Ca4Ru4BC3 (I4mm)

This crystal was derived from CaRuB (P4/nmm) by replacing 75% of the B by C in an ordered pattern.

The geometry is from r2SCAN (our DFT code, 500 eV cutoff) under symmetry constraints. Values from the hybrid HISS (our DFT code), PBEsol (our DFT code) and the machine-learned potential PET-MAD-S 1.6 follow a separate relaxation.

Computing times, on virtual CPUs of a shared AMD EPYC server
Method | k-points | One run
r2SCAN (our DFT code) | 6×6×6 | 2.2 min on 1 CPU
PBEsol (our DFT code) | 6×6×6 | 44 s on 1 CPU
SCAN (VASP) | 6×6×6 | not given
HISS (our DFT code) | 6×6×6 | 68 s on 8 CPUs
PET-MAD-S 1.6 | n/a | under 1 s on 1 CPU
One run is the wall time to compute the 12-atom cell from scratch, at fixed geometry with those k-points, plus any analysis of its bands, orbitals and charges, which differs between methods.

The formation energy's elemental references include diamond-cubic C. HISS tends to make a metal's bands too wide and its moments too large, so a GGA is often nearer to measurement. HISS is a doubly range-separated hybrid on PBE, with exact exchange only at middle range. The density of states is a broadened average over interpolated bands, and can be 20% or more from the value at the Fermi level itself.

{"space_group": "I4mm (No. 107)", "abc_angstrom": [5.343, 5.343, 16.218], "angles": [90, 90, 90], "sites": [["C", "4b", 0, 0.5, 0.198], ["C", "2a", 0, 0, 0.3028], ["B", "2a", 0, 0, 0.8056], ["Ca", "4b", 0, 0.5, 0.3981], ["Ca", "2a", 0, 0, 0.603], ["Ca", "2a", 0, 0, 0.1006], ["Ru", "8c", 0.2476, 0.2476, 0.249]]}

At 0 K, PBEsol finds no imaginary vibration at the zone centre. Its r2SCAN energy of mixing from CaRuB and CaRuC in the P4/nmm structure is −11 meV/atom.

Property | r2SCAN | HISS | PBEsol | PET-MAD-S 1.6
Formation energy (eV/atom) | −0.096 | n/a | −0.042 | −0.124
Volume per atom (Å³) | 19.29 | 19.79 | 18.76 | 19.34
Bulk modulus (GPa) | 60 | n/a | 57 | 66
Density of states within 0.4 eV of E_F (states/eV per atom) | 0.48 | 0.36 | 0.53 | n/a
Shear modulus (GPa) | 39 | n/a | 40 | 39
Debye temperature from elasticity (K) | 366 | n/a | 369 | 366

It has no band gap in r2SCAN. It has none in HISS either.